Relaxed structures: RuPd2NiGe2

In RuPd2NiGe2, one Pd atom in 8 was replaced by Fe, Cd or Au. All runs used one cell of 24 atoms, in which the atoms and the lattice relaxed.

Fe substituting for Pd in RuPd2NiGe2 (P-4m2), 1 in 8, spin-polarized, relaxed in PBEsol:
24
Lattice="0 7.5599 0 -7.0429 0 0 3.5214 3.78 6.3353" pbc="T T T"
Ru -6.82 7.56 0.012
Ru -3.744 7.56 0.012
Ni -5.282 1.999 0.15
Ni -5.282 5.56 0.15
Ge -1.761 7.56 1.448
Ge -1.761 3.78 1.47
Ge -5.282 3.78 1.673
Ge -5.282 7.56 1.886
Pd -3.472 1.921 2.282
Pd -0.049 1.921 2.282
Pd -3.472 5.638 2.282
Pd -0.049 5.638 2.282
Pd -1.761 3.78 3.873
Pd -1.761 7.56 3.873
Pd 1.761 3.78 4.083
Fe 1.761 7.56 4.37
Ge -3.421 5.628 4.738
Ge -0.1 5.628 4.738
Ge -3.421 9.492 4.738
Ge -0.1 9.492 4.738
Ni 1.761 5.606 6.249
Ru -3.509 7.56 6.224
Ru -0.012 7.56 6.224
Ni 1.761 9.514 6.249

Cd substituting for Pd in RuPd2NiGe2 (P-4m2), 1 in 8, relaxed in PBEsol:
24
Lattice="0 7.4569 0 -7.3009 0 0 3.6505 3.7285 6.3512" pbc="T T T"
Ru -7.258 7.457 0.019
Ru -3.693 7.457 0.019
Ni -5.476 1.869 0.174
Ni -5.476 5.588 0.174
Ge -1.825 3.728 1.436
Ge -1.825 7.457 1.519
Ge -5.476 7.457 1.626
Ge -5.476 3.728 1.65
Pd -3.554 1.922 2.318
Pd -0.096 1.922 2.318
Pd -3.554 5.535 2.318
Pd -0.096 5.535 2.318
Pd -1.825 3.728 3.911
Pd -1.825 7.457 3.934
Pd 1.825 3.728 4.063
Cd 1.825 7.457 4.169
Ge -3.49 5.53 4.794
Ge -0.16 5.53 4.794
Ge -3.49 9.384 4.794
Ge -0.16 9.384 4.794
Ni 1.825 5.575 6.247
Ni 1.825 9.339 6.247
Ru -3.582 7.457 6.289
Ru -0.069 7.457 6.289

Au substituting for Pd in RuPd2NiGe2 (P-4m2), 1 in 8, relaxed in PBEsol:
24
Lattice="0 7.3401 0 -7.3099 0 0 3.6549 3.6701 6.3815" pbc="T T T"
Ru -7.289 7.34 0.016
Ru -3.675 7.34 0.016
Ni -5.482 1.847 0.077
Ni -5.482 5.493 0.077
Ge -1.827 3.67 1.536
Ge -5.482 3.67 1.607
Ge -5.482 7.34 1.596
Ge -1.827 7.34 1.562
Pd -3.616 1.861 2.358
Pd -0.039 1.861 2.358
Pd -3.616 5.479 2.358
Pd -0.039 5.479 2.358
Pd -1.827 3.67 3.978
Pd 1.827 3.67 4.043
Pd -1.827 7.34 3.995
Au 1.827 7.34 4.067
Ge -3.577 5.471 4.804
Ge -0.078 5.471 4.804
Ge -3.577 9.209 4.804
Ge -0.078 9.209 4.804
Ni 1.827 5.491 6.329
Ni 1.827 9.189 6.329
Ru -3.645 7.34 6.353
Ru -0.01 7.34 6.353
